Monoclinic MnCoBi3Sb from first principles

MnCoBi3Sb was built from MnCoSb4 (P2/m; itself made from FeSb2 by substitution) by replacing 75% of the Sb by Bi in an ordered pattern.

How was it computed?
VASP relaxed the cell in PBE, with PBE PAW potentials (Mn_pv, Co, Sb, Bi_d), a 500 eV cutoff, Gaussian smearing of 0.1 eV. A copy was also relaxed with the machine-learned potential SevenNet-l3i5.

Computing times, on virtual CPUs of a shared server
Method | k-points | One run
PBE (VASP) | 6×11×6 | 3.8 min on 8 CPUs
SevenNet-l3i5 | n/a | under 1 s on 1 CPU
One run is the wall time to compute the 6-atom cell from scratch, at fixed geometry with those k-points, plus any analysis of its bands, orbitals and charges, which differs between methods.

A machine-learned potential finds that this structure, once disturbed, distorts and gains at least 7 meV per atom. The density of states is a broadened average over interpolated bands, and can be 20% or more from the value at the Fermi level itself. The formation energy's elemental references include antiferromagnetic fcc Mn. The spins were started parallel, and another order may lie lower.

What does the calculation predict?
Property | Method and value
Formation energy (eV/atom) | PBE gives 0.116, SevenNet-l3i5 gives 0.074
Spin moment per atom (μB) | PBE gives 0.45
Volume per atom (Å³) | PBE gives 24.08, SevenNet-l3i5 gives 24.13
Bulk modulus (GPa) | SevenNet-l3i5 gives 61
Density of states within 0.4 eV of E_F (states/eV per atom) | PBE gives 0.64

It has no band gap in PBE, and the states at the Fermi level are mainly Co d and Mn d.

What is known of its stability?
At 0 K, SevenNet-l3i5 finds it unstable, with imaginary vibration in a supercell of 12 atoms (down to 64i cm⁻¹). In PBE it is unstable against its elements.

Where are the atoms?
Monoclinic, Pm (No. 6), with a = 5.842 Å, b = 3.627 Å, c = 6.819 Å, β = 90.8°
Mn 1a (0.995, 0, 0.991)
Co 1b (0.513, 1/2, 0.506)
Bi 1a (0.207, 0, 0.368), 1b (0.303, 1/2, 0.844), 1b (0.698, 1/2, 0.157)
Sb 1a (0.784, 0, 0.634)